Tetragonal Ba3MgP2O from first principles

Ba3MgP2O was derived from Ba3ZnP2O (P4/mmm; itself made from Ba3ZnN2O by substitution) by replacing Zn by Mg.

GPAW relaxed the cell in PBE, with GPAW's PBE PAW data sets, plane waves to 800 eV, Gaussian smearing of 0.02 eV. That geometry also served for the hybrid PBE0 (VASP). A copy was also relaxed with the machine-learned potential SevenNet-l3i5.

Computing times, on virtual CPUs of a shared server
Method | k-points | One run
PBE (GPAW) | 6×6×3 | 4.5 min on 2 CPUs
PBE0 (VASP) | 3×3×2 | not given
SevenNet-l3i5 | n/a | under 1 s on 1 CPU
One run is the wall time to compute the 7-atom cell from scratch, at fixed geometry with those k-points, plus any analysis of its bands, orbitals and charges, which differs between methods.

A machine-learned potential finds that this structure, once disturbed, distorts and gains at least 40 meV per atom. The formation energy's elemental references include orthorhombic P.

The crystal is tetragonal, P4/mmm (No. 123), with a = 4.584 Å, c = 10.959 Å. Its sites are O 1b (0, 0, 1/2); P 2h (1/2, 1/2, 0.2178); Mg 1c (1/2, 1/2, 0); Ba 2g (0, 0, 0.2603), 1d (1/2, 1/2, 1/2).

Property | Method and value
Band gap (eV) | PBE gives 0.52, PBE0 gives 1.84
Formation energy (eV/atom) | PBE gives −1.229, SevenNet-l3i5 gives −1.265
Volume per atom (Å³) | PBE gives 32.90, SevenNet-l3i5 gives 32.67
Bulk modulus (GPa) | SevenNet-l3i5 gives 34
Harmonic-mean electron mass (m_e) | PBE gives 0.206
Harmonic-mean hole mass (m_e) | PBE gives 0.38
Highest TO phonon at Γ (cm⁻¹) | SevenNet-l3i5 gives 446

In PBE the gap is indirect; the valence edge is mainly P p; the conduction edge is mainly P s and P p. mBJ in the program VASP has no result, as it failed a test of convergence.

At 0 K, PBE in the program VASP finds it unstable, with imaginary vibration at the zone centre (down to 122i cm⁻¹).